Relaxed structures from a DFT study of Pt on Si's site in SiC (F-43m)

They can include metastable forms and reference structures, such as a clean host or a free molecule. Learned potentials proposed many of the starting structures, and made any amorphous part.

A periodic cell (C36PtSi35, charge -3, net moment 1 μB), relaxed in HSE06:
72
Lattice="0 -4.3567 8.7134 8.7134 0 4.3567 -4.3567 8.7134 0" pbc="T T T"
C -1.083 3.287 1.087
C 1.246 1.231 1.182
Si 2.181 0.014 2.149
Si 0.024 2.179 2.146
Si -2.173 4.363 2.171
Si 0.005 6.545 2.175
C -1.074 1.104 3.248
C 1.098 -1.083 3.258
C 3.29 1.091 3.281
C 1.095 3.295 3.27
C -1.086 5.452 3.264
C 3.256 5.452 3.263
C 1.077 7.63 3.265
Si 0.006 0.015 4.332
Si 2.185 2.191 4.339
Si 6.538 2.197 4.347
Si 4.349 4.385 4.349
Si 4.369 0.011 4.361
Si -2.165 2.178 4.351
Si 0.003 4.355 4.354
Si -2.184 6.54 4.353
Si 2.175 6.543 4.356
C 3.272 -1.086 5.444
C 1.099 1.1 5.433
C 5.444 1.103 5.447
C -1.078 3.275 5.424
C 3.269 3.279 5.443
C -3.266 5.448 5.444
C 1.066 5.429 5.43
C 5.453 5.44 5.446
C 3.133 7.492 5.536
Si -0.008 -2.178 6.55
Si 2.181 0.007 6.528
Si 6.555 0 6.504
Si -0.003 2.182 6.527
Si 4.363 2.188 6.529
Si 2.18 4.373 6.528
Si 0.016 6.537 6.53
Si 4.35 6.55 6.508
Si -2.186 4.351 6.555
C -3.124 3.132 7.524
C 1.113 -1.081 7.614
C 5.439 -1.075 7.626
C -1.054 1.065 7.625
C 3.27 1.101 7.619
C 1.094 3.268 7.616
C 5.452 3.271 7.624
C 3.278 5.435 7.638
C -1.073 5.451 7.61
Pt 0.012 -4.337 8.709
Si 2.194 -2.178 8.708
Si 6.54 -2.168 8.706
Si 0.021 -0.008 8.704
Si 4.374 0.012 8.709
Si -2.17 2.177 8.705
Si 2.186 2.187 8.716
Si -0.004 4.365 8.699
Si 4.357 4.358 8.724
C 5.433 -3.267 9.776
C 3.295 -1.053 9.791
C 7.636 -1.064 9.773
C 1.098 1.091 9.8
C 5.452 1.09 9.776
C -1.069 3.265 9.794
C 3.271 3.266 9.809
Si 4.362 -2.164 10.884
Si 2.194 0.005 10.888
Si 6.541 0.01 10.886
Si 4.374 2.186 10.91
Si 2.185 4.378 10.91
C 7.481 -3.118 11.874
C 5.423 -1.048 11.981

A periodic cell (C36PtSi35), relaxed in HSE06:
72
Lattice="0 -4.3567 8.7134 8.7134 0 4.3567 -4.3567 8.7134 0" pbc="T T T"
Pt 0.004 0 0.002
C 1.248 1.136 1.132
C -1.094 3.255 1.087
Si 2.229 -0.019 2.188
Si 0.006 2.167 2.168
Si -2.183 4.354 2.179
Si -0.001 6.515 2.178
C 1.091 -1.086 3.26
C -1.09 1.088 3.262
C 3.282 1.09 3.286
C 1.096 3.265 3.257
C -1.096 5.436 3.268
C 3.262 5.463 3.268
C 1.054 7.615 3.264
Si 0.007 4.345 4.343
Si 2.132 6.526 4.337
Si 0 0.001 4.353
Si 4.351 0 4.369
Si -2.173 2.187 4.357
Si 2.18 2.179 4.356
Si 6.481 2.193 4.377
Si 4.345 4.378 4.358
Si -2.182 6.531 4.356
C 3.263 -1.094 5.448
C 1.092 1.085 5.444
C -1.069 3.264 5.425
C 3.261 3.277 5.443
C 1.078 5.431 5.436
C 5.45 5.455 5.441
C 5.411 1.1 5.463
C -3.27 5.44 5.451
C 3.112 7.586 5.49
Si -0.004 -2.19 6.546
Si 4.373 -2.17 6.529
Si 2.176 -0.005 6.537
Si 6.492 0.024 6.548
Si 0.007 2.176 6.533
Si 4.335 2.19 6.543
Si -2.13 4.369 6.516
Si 2.176 4.362 6.528
Si 4.355 6.547 6.525
C 1.099 -1.11 7.629
C 5.43 -1.078 7.644
C -1.061 1.063 7.626
C 3.259 1.089 7.632
C -3.108 3.222 7.575
C 1.097 3.265 7.621
C 5.439 3.268 7.626
C -1.057 5.45 7.606
C 3.263 5.452 7.622
Si 2.233 -2.173 8.695
Si 6.529 -2.172 8.714
Si 0.012 -0.021 8.717
Si 4.358 0.013 8.725
Si -2.126 2.163 8.725
Si 2.176 2.176 8.719
Si 0.006 4.354 8.7
Si 4.352 4.36 8.716
C 5.43 -3.264 9.785
C 3.286 -1.071 9.809
C 7.622 -1.089 9.805
C 1.094 1.077 9.804
C 5.456 1.102 9.809
C -1.056 3.256 9.804
C 3.263 3.274 9.812
Si 4.358 -2.174 10.895
Si 2.187 0.001 10.891
Si 6.537 0.004 10.901
Si 4.362 2.192 10.9
Si 2.127 4.34 10.884
C 7.464 -3.221 11.941
C 5.426 -1.063 11.984

A periodic cell (C36PtSi35, charge +2), relaxed in DD-RSH-CAM:
72
Lattice="0 -4.3567 8.7134 8.7134 0 4.3567 -4.3567 8.7134 0" pbc="T T T"
C -1.096 3.266 1.085
C 1.154 1.157 1.154
Si 2.21 -0.037 2.209
Si -0.037 2.208 2.21
Si -2.185 4.348 2.186
Si -0.006 6.516 2.171
C 1.086 -1.096 3.268
C -1.101 1.086 3.267
C 3.267 1.092 3.268
C 1.092 3.267 3.271
C -1.095 5.437 3.264
C 3.259 5.431 3.26
C 1.076 7.615 3.26
Si 2.137 6.492 4.314
Si -0.002 0.001 4.353
Si 4.349 -0.006 4.356
Si 2.174 2.175 4.36
Si 6.49 2.21 4.385
Si 4.345 4.349 4.356
Si -0.008 4.351 4.35
Si -2.172 6.53 4.352
C 3.264 -1.094 5.439
C 1.083 1.084 5.437
C 5.431 1.087 5.442
C -1.091 3.251 5.432
C 3.261 3.265 5.441
C -3.273 5.44 5.432
C 1.084 5.439 5.445
C 5.441 5.431 5.444
C 3.205 7.561 5.498
Si 0.027 -2.147 6.491
Si 2.178 0.003 6.522
Si 0.001 2.172 6.527
Si 4.339 2.179 6.535
Si 2.171 4.345 6.529
Si -2.152 4.382 6.493
Si -0.004 6.535 6.522
Si 6.492 0.028 6.562
Si 4.386 6.493 6.567
C 1.085 -1.09 7.614
C 5.431 -1.103 7.622
C -1.091 1.077 7.61
C 3.26 1.082 7.617
C -3.217 3.201 7.561
C 1.079 3.26 7.616
C 5.436 3.259 7.621
C -1.091 5.441 7.614
C 3.253 5.435 7.624
Si 6.527 -2.185 8.707
Si 2.208 -2.149 8.675
Si -0.002 -0.005 8.709
Si 4.344 -0.003 8.703
Si -2.15 2.134 8.743
Si 2.164 2.165 8.696
Si 6.521 2.178 8.71
Si -0.005 4.345 8.7
Si 4.35 4.345 8.706
C 5.431 -3.268 9.791
C 3.269 -1.088 9.803
C 7.609 -1.087 9.788
C 1.082 1.079 9.795
C 5.441 1.081 9.796
C -1.091 3.258 9.798
C 3.255 3.256 9.789
Si 2.135 4.315 10.849
Si 4.35 -2.183 10.887
Si 2.166 -0.011 10.881
Si 6.527 -0.003 10.886
Si 4.311 2.134 10.851
C 7.551 -3.21 11.908
C 5.433 -1.087 11.969
Pt 8.71 -4.353 13.065

A periodic cell (C36PtSi35, charge +1, net moment 1 μB), relaxed in DD-RSH-CAM:
72
Lattice="0 -4.3567 8.7134 8.7134 0 4.3567 -4.3567 8.7134 0" pbc="T T T"
C 1.181 1.15 1.144
C -1.096 3.265 1.092
Si 2.215 -0.028 2.202
Si -0.022 2.19 2.196
Si -2.186 4.356 2.186
Si 2.178 4.355 2.178
Si -0.002 6.52 2.179
C 1.089 -1.09 3.267
C -1.097 1.087 3.27
C 3.274 1.092 3.277
C 1.094 3.269 3.268
C -1.094 5.44 3.268
C 3.263 5.451 3.27
C 1.071 7.616 3.268
Si 0 4.35 4.348
Si 2.137 6.511 4.34
Si 0 0.003 4.356
Si 4.351 -0.003 4.366
Si -2.181 2.183 4.359
Si 2.177 2.179 4.361
Si 6.492 2.201 4.388
Si 4.346 4.365 4.362
Si -2.176 6.532 4.358
Pt 4.359 8.698 4.358
C 3.265 -1.094 5.447
C 1.09 1.085 5.443
C -1.073 3.26 5.427
C 3.261 3.272 5.447
C -3.267 5.44 5.444
C 1.081 5.434 5.447
C 5.444 5.45 5.446
C 5.422 1.094 5.456
C 3.149 7.579 5.521
Si 0.02 -2.167 6.519
Si 4.362 -2.174 6.532
Si 2.179 0.001 6.533
Si 0.005 2.173 6.531
Si 4.339 2.185 6.543
Si -2.137 4.371 6.502
Si 2.173 4.352 6.536
Si 6.487 0.023 6.566
Si 4.364 6.519 6.557
C -3.15 3.211 7.547
C 1.095 -1.098 7.624
C 5.426 -1.09 7.643
C -1.074 1.069 7.621
C 3.26 1.087 7.628
C 1.087 3.261 7.625
C 5.438 3.265 7.628
C -1.074 5.443 7.615
C 3.256 5.439 7.632
Si 2.217 -2.163 8.687
Si 6.529 -2.176 8.716
Si 0.007 -0.013 8.717
Si 4.348 0.003 8.718
Si -2.14 2.15 8.728
Si 2.171 2.171 8.712
Si 0.002 4.35 8.707
Si 4.354 4.352 8.718
C 5.434 -3.265 9.799
C 3.274 -1.082 9.81
C 7.619 -1.088 9.799
C 1.088 1.08 9.804
C 5.45 1.086 9.804
C -1.077 3.257 9.803
C 3.262 3.264 9.805
Si 4.355 -2.175 10.896
Si 6.535 -0.002 10.897
Si 4.344 2.159 10.873
Si 2.139 4.328 10.873
C 7.526 -3.209 11.935
C 5.432 -1.076 11.983

A periodic cell (C36PtSi35, net moment 2 μB), relaxed in DD-RSH-CAM:
72
Lattice="0 -4.3567 8.7134 8.7134 0 4.3567 -4.3567 8.7134 0" pbc="T T T"
C 1.197 1.193 1.134
C -1.093 3.28 1.089
Si 2.199 -0.015 2.175
Si -0.009 2.197 2.175
Si -2.182 4.357 2.186
Si 0.001 6.527 2.182
C 1.087 -1.089 3.259
C -1.089 1.093 3.252
C 3.271 1.089 3.27
C 1.091 3.272 3.27
C -1.091 5.441 3.272
C 3.257 5.437 3.269
C 1.078 7.62 3.271
Si 0 0.009 4.342
Si 2.148 6.506 4.346
Si 4.355 0.001 4.361
Si -2.178 2.179 4.354
Si 2.177 2.179 4.355
Si 6.501 2.213 4.374
Si -0.003 4.346 4.355
Si 4.344 4.364 4.362
Si -2.18 6.535 4.356
C 3.267 -1.091 5.445
C 1.09 1.09 5.44
C 5.431 1.095 5.449
C -1.085 3.259 5.434
C 3.26 3.268 5.448
C 1.072 5.425 5.442
C 5.447 5.435 5.449
C -3.269 5.445 5.453
C 3.157 7.516 5.514
Si 0.008 -2.155 6.531
Si 2.185 0.01 6.53
Si 6.517 0.006 6.533
Si 0.003 2.176 6.534
Si 4.35 2.185 6.54
Si -2.16 4.36 6.531
Si 2.176 4.357 6.537
Si 0.01 6.537 6.529
Si 4.359 6.514 6.54
C 1.104 -1.081 7.619
C 5.437 -1.088 7.632
C -1.066 1.067 7.624
C 3.267 1.095 7.629
C -3.152 3.166 7.57
C 1.091 3.265 7.625
C 5.442 3.268 7.631
C -1.074 5.447 7.615
C 3.267 5.434 7.64
Pt 0.004 -4.351 8.712
Si 2.214 -2.154 8.688
Si 6.537 -2.175 8.714
Si 0.014 -0.007 8.713
Si 4.363 0.007 8.712
Si -2.148 2.144 8.73
Si 2.179 2.181 8.721
Si 0.003 4.357 8.708
Si 4.355 4.354 8.728
C 5.439 -3.263 9.797
C 3.285 -1.07 9.8
C 7.626 -1.074 9.788
C 1.093 1.086 9.805
C 5.453 1.088 9.798
C -1.073 3.258 9.799
C 3.27 3.265 9.822
Si 4.355 -2.171 10.891
Si 2.18 -0.005 10.889
Si 6.537 0.001 10.896
Si 4.351 2.156 10.895
Si 2.159 4.354 10.895
C 7.521 -3.147 11.924
C 5.423 -1.067 11.981

A periodic cell (C36PtSi35, charge -1, net moment 3 μB), relaxed in DD-RSH-CAM:
72
Lattice="0 -4.3567 8.7134 8.7134 0 4.3567 -4.3567 8.7134 0" pbc="T T T"
C -1.086 3.273 1.09
C 1.202 1.198 1.2
Si 2.192 0 2.188
Si 0.005 2.19 2.186
Si -2.178 4.357 2.178
Si 2.182 4.357 2.18
Si 0 6.535 2.177
C 1.092 -1.088 3.272
C -1.086 1.098 3.267
C 3.287 1.087 3.286
C 1.094 3.286 3.281
C -1.087 5.444 3.267
C 3.26 5.444 3.27
C 1.084 7.622 3.269
Si 0.001 0.011 4.347
Si 4.367 0.001 4.367
Si -2.177 2.178 4.36
Si 2.183 2.182 4.354
Si 6.526 2.192 4.358
Si 0.004 4.355 4.359
Si 4.349 4.368 4.358
Si -2.177 6.534 4.355
Si 2.169 6.529 4.359
C 3.27 -1.092 5.447
C 1.094 1.091 5.444
C -1.078 3.267 5.429
C 3.266 3.27 5.45
C -3.268 5.445 5.439
C 1.075 5.434 5.446
C 5.446 5.441 5.449
C 5.447 1.09 5.453
C 3.162 7.519 5.554
Si -0.001 -2.168 6.523
Si 2.18 0 6.533
Si 6.531 0.001 6.547
Si -0.002 2.177 6.532
Si 4.358 2.181 6.537
Si -2.174 4.354 6.524
Si 2.178 4.36 6.537
Si 0.004 6.534 6.536
Si 4.358 6.526 6.548
C -3.163 3.159 7.517
C 1.099 -1.092 7.621
C 5.429 -1.088 7.635
C -1.071 1.07 7.624
C 3.265 1.091 7.624
C 1.087 3.265 7.621
C 5.447 3.266 7.627
C -1.091 5.444 7.615
C 3.268 5.429 7.643
Pt 0.004 -4.351 8.715
Si 2.191 -2.175 8.714
Si 6.532 -2.176 8.713
Si 0.01 -0.009 8.71
Si 4.357 0 8.715
Si -2.17 2.166 8.711
Si 2.176 2.178 8.714
Si 4.354 4.348 8.722
Si -0.011 4.358 8.703
C 5.425 -3.27 9.785
C 3.278 -1.071 9.802
C 7.625 -1.07 9.783
C 1.09 1.086 9.803
C 5.444 1.078 9.786
C -1.085 3.263 9.799
C 3.264 3.259 9.805
Si 4.355 -2.174 10.892
Si 6.533 0.002 10.89
Si 4.355 2.164 10.886
Si 2.165 4.358 10.883
C 7.512 -3.158 11.872
C 5.429 -1.07 11.983

A periodic cell (C36PtSi35, charge -2, net moment 2 μB), relaxed in DD-RSH-CAM:
72
Lattice="0 -4.3567 8.7134 8.7134 0 4.3567 -4.3567 8.7134 0" pbc="T T T"
Pt 0.003 0.003 0.001
C -1.089 3.267 1.09
C 1.241 1.191 1.188
Si 2.197 0.003 2.175
Si 0.017 2.168 2.164
Si -2.18 4.358 2.175
Si -0.002 6.533 2.18
C 1.093 -1.086 3.266
C -1.085 1.096 3.261
C 3.289 1.088 3.292
C 1.094 3.283 3.272
C -1.092 5.443 3.269
C 3.257 5.456 3.272
C 1.069 7.622 3.268
Si -0.002 0.007 4.345
Si 4.363 0.003 4.37
Si -2.17 2.177 4.36
Si 2.181 2.182 4.352
Si 6.521 2.182 4.355
Si 0.004 4.349 4.353
Si 4.348 4.378 4.356
Si -2.187 6.533 4.357
Si 2.16 6.54 4.362
C 3.267 -1.094 5.449
C 1.093 1.089 5.442
C -1.073 3.269 5.425
C 3.264 3.274 5.448
C -3.269 5.439 5.445
C 1.07 5.427 5.439
C 5.446 5.448 5.448
C 5.435 1.095 5.457
C 3.119 7.525 5.548
Si -0.012 -2.19 6.543
Si 2.173 -0.006 6.536
Si 6.528 0.002 6.534
Si -0.004 2.175 6.532
Si 4.352 2.182 6.536
Si -2.167 4.351 6.536
Si 2.175 4.364 6.534
Si 0.01 6.535 6.537
Si 4.343 6.548 6.527
C -3.118 3.162 7.521
C 1.099 -1.102 7.626
C 5.426 -1.077 7.639
C -1.065 1.062 7.629
C 3.261 1.09 7.624
C 1.09 3.261 7.62
C 5.446 3.264 7.626
C -1.075 5.444 7.613
C 3.271 5.432 7.638
Si 2.2 -2.187 8.714
Si 6.529 -2.174 8.709
Si 0.012 -0.016 8.712
Si 4.359 0.005 8.72
Si -2.161 2.176 8.71
Si 2.179 2.177 8.719
Si -0.006 4.357 8.701
Si 4.353 4.35 8.723
C 5.426 -3.27 9.778
C 3.282 -1.064 9.805
C 7.626 -1.077 9.786
C 1.092 1.084 9.806
C 5.447 1.084 9.789
C -1.071 3.261 9.802
C 3.265 3.26 9.81
Si 4.357 -2.173 10.891
Si 2.188 0.004 10.896
Si 6.536 0.003 10.893
Si 4.372 2.185 10.906
Si 2.16 4.36 10.894
C 7.474 -3.165 11.879
C 5.425 -1.061 11.985

A periodic cell (C36PtSi35, charge -4), relaxed in DD-RSH-CAM:
72
Lattice="0 -4.3567 8.7134 8.7134 0 4.3567 -4.3567 8.7134 0" pbc="T T T"
C -1.079 3.283 1.098
C 1.243 1.226 1.238
Si 2.173 0.01 2.169
Si 0.02 2.165 2.163
Si -2.17 4.364 2.174
Si 2.194 4.363 2.192
Si 0.005 6.547 2.185
C 1.101 -1.085 3.284
C -1.076 1.108 3.277
C 3.297 1.085 3.299
C 1.096 3.299 3.286
C -1.083 5.451 3.272
C 3.26 5.455 3.276
C 1.082 7.63 3.276
Si 0.005 0.017 4.349
Si 2.186 2.19 4.349
Si 4.376 0.009 4.377
Si -2.166 2.178 4.374
Si 6.564 2.171 4.353
Si 0.01 4.362 4.367
Si 4.354 4.382 4.359
Si -2.181 6.538 4.364
Si 2.198 6.564 4.376
C 1.101 1.099 5.447
C -1.071 3.284 5.433
C -3.264 5.447 5.44
C 1.074 5.438 5.443
C 3.275 -1.09 5.458
C 5.452 1.097 5.46
C 3.271 3.278 5.456
C 5.45 5.444 5.457
C 3.136 7.497 5.59
Si 4.374 -2.178 6.549
Si 2.179 0.001 6.543
Si 6.567 0.004 6.526
Si -0.007 2.183 6.537
Si 4.368 2.183 6.537
Si 2.184 4.376 6.541
Si 4.351 6.558 6.528
Si -0.007 -2.191 6.553
Si -2.197 4.354 6.56
C -3.129 3.135 7.491
C 1.107 -1.087 7.626
C 5.435 -1.071 7.642
C -1.063 1.07 7.636
C 3.271 1.095 7.627
C 1.092 3.268 7.624
C 5.458 3.266 7.632
C -1.08 5.447 7.62
C 3.283 5.428 7.652
Pt 0.012 -4.329 8.725
Si 2.171 -2.201 8.727
Si 6.538 -2.17 8.717
Si 0.016 -0.006 8.713
Si 4.367 0.002 8.725
Si -2.192 2.198 8.707
Si 2.184 2.183 8.72
Si -0.01 4.365 8.707
Si 4.359 4.35 8.73
C 5.427 -3.273 9.783
C 3.283 -1.061 9.807
C 7.637 -1.063 9.782
C 1.097 1.09 9.811
C 5.442 1.079 9.786
C -1.073 3.265 9.805
C 3.267 3.257 9.806
Si 4.361 -2.171 10.896
Si 6.538 0.007 10.896
Si 4.372 2.192 10.915
Si 2.193 4.372 10.911
C 7.483 -3.126 11.842
C 5.431 -1.059 11.994

A periodic cell (C36PtSi35, charge -3, net moment 1 μB), relaxed in DD-RSH-CAM:
72
Lattice="0 -4.3567 8.7134 8.7134 0 4.3567 -4.3567 8.7134 0" pbc="T T T"
C -1.083 3.286 1.086
C 1.248 1.232 1.185
Si 0.025 2.18 2.147
Si 2.182 0.014 2.15
Si -2.173 4.363 2.171
Si 0.005 6.546 2.175
C -1.073 1.103 3.246
C 1.097 -1.083 3.258
C 3.29 1.091 3.281
C 1.096 3.296 3.27
C -1.086 5.452 3.264
C 3.257 5.454 3.264
C 1.076 7.631 3.266
Si 0.006 0.015 4.332
Si 2.185 2.192 4.34
Si 6.537 2.197 4.346
Si 4.349 4.385 4.349
Si 4.368 0.011 4.362
Si -2.164 2.178 4.35
Si 0.003 4.355 4.354
Si -2.184 6.539 4.353
Si 2.174 6.544 4.356
C 3.271 -1.087 5.444
C 1.099 1.1 5.433
C 5.445 1.103 5.446
C -1.078 3.274 5.423
C 3.269 3.279 5.444
C -3.267 5.448 5.444
C 1.066 5.429 5.43
C 5.454 5.441 5.445
C 3.132 7.491 5.538
Si -0.009 -2.176 6.549
Si 2.181 0.007 6.529
Si 6.553 -0.001 6.505
Si -0.003 2.181 6.527
Si 4.363 2.187 6.529
Si 2.18 4.373 6.528
Si 0.015 6.536 6.531
Si 4.349 6.548 6.509
Si -2.185 4.35 6.554
C -3.122 3.131 7.522
C 1.113 -1.082 7.615
C 5.438 -1.075 7.626
C -1.054 1.065 7.626
C 3.271 1.1 7.619
C 1.094 3.268 7.616
C 5.452 3.27 7.623
C 3.278 5.435 7.638
C -1.074 5.451 7.611
Pt 0.012 -4.337 8.709
Si 2.195 -2.177 8.709
Si 6.539 -2.169 8.706
Si 0.021 -0.007 8.704
Si 4.374 0.012 8.709
Si -2.169 2.177 8.705
Si 2.186 2.187 8.716
Si -0.004 4.365 8.698
Si 4.357 4.357 8.723
C 5.433 -3.267 9.776
C 3.295 -1.053 9.792
C 7.635 -1.064 9.772
C 1.098 1.092 9.801
C 5.452 1.09 9.775
C -1.069 3.265 9.794
C 3.271 3.266 9.81
Si 4.361 -2.164 10.885
Si 2.195 0.006 10.889
Si 6.541 0.011 10.886
Si 4.375 2.185 10.909
Si 2.183 4.378 10.909
C 7.479 -3.117 11.871
C 5.424 -1.048 11.98

A periodic cell (C36PtSi35), relaxed in DD-RSH-CAM:
72
Lattice="0 -4.3567 8.7134 8.7134 0 4.3567 -4.3567 8.7134 0" pbc="T T T"
Pt 0.004 0 0.002
C 1.251 1.139 1.134
C -1.095 3.254 1.087
Si 2.229 -0.02 2.187
Si 0.004 2.166 2.168
Si -2.183 4.354 2.18
Si -0.001 6.515 2.178
C 1.091 -1.086 3.26
C -1.091 1.088 3.263
C 3.281 1.09 3.285
C 1.096 3.265 3.256
C -1.096 5.436 3.268
C 3.262 5.463 3.269
C 1.053 7.615 3.264
Si 0.007 4.344 4.342
Si 2.132 6.526 4.337
Si 0 0.001 4.354
Si 4.351 -0.001 4.369
Si -2.173 2.187 4.357
Si 2.18 2.179 4.356
Si 6.48 2.193 4.378
Si 4.345 4.378 4.357
Si -2.182 6.531 4.356
C 3.263 -1.094 5.449
C 1.092 1.085 5.444
C -1.069 3.264 5.425
C 3.26 3.277 5.443
C 1.079 5.431 5.435
C 5.451 5.455 5.441
C 5.41 1.1 5.463
C -3.269 5.439 5.451
C 3.109 7.585 5.492
Si -0.002 -2.19 6.546
Si 4.374 -2.17 6.528
Si 2.176 -0.005 6.537
Si 6.492 0.025 6.548
Si 0.007 2.176 6.533
Si 4.334 2.19 6.543
Si -2.13 4.37 6.516
Si 2.176 4.362 6.528
Si 4.356 6.548 6.524
C 1.099 -1.11 7.63
C 5.43 -1.077 7.645
C -1.061 1.063 7.626
C 3.259 1.089 7.632
C -3.105 3.22 7.573
C 1.097 3.265 7.621
C 5.439 3.268 7.626
C -1.056 5.451 7.605
C 3.263 5.453 7.621
Si 2.234 -2.174 8.694
Si 6.529 -2.172 8.713
Si 0.012 -0.021 8.717
Si 4.357 0.013 8.726
Si -2.126 2.163 8.726
Si 2.176 2.176 8.719
Si 0.006 4.354 8.699
Si 4.352 4.36 8.715
C 5.431 -3.264 9.784
C 3.285 -1.072 9.809
C 7.622 -1.09 9.806
C 1.094 1.077 9.804
C 5.455 1.103 9.81
C -1.055 3.256 9.804
C 3.263 3.274 9.811
Si 4.358 -2.175 10.896
Si 2.187 0.001 10.89
Si 6.537 0.004 10.902
Si 4.361 2.193 10.9
Si 2.127 4.34 10.884
C 7.461 -3.219 11.94
C 5.426 -1.063 11.984
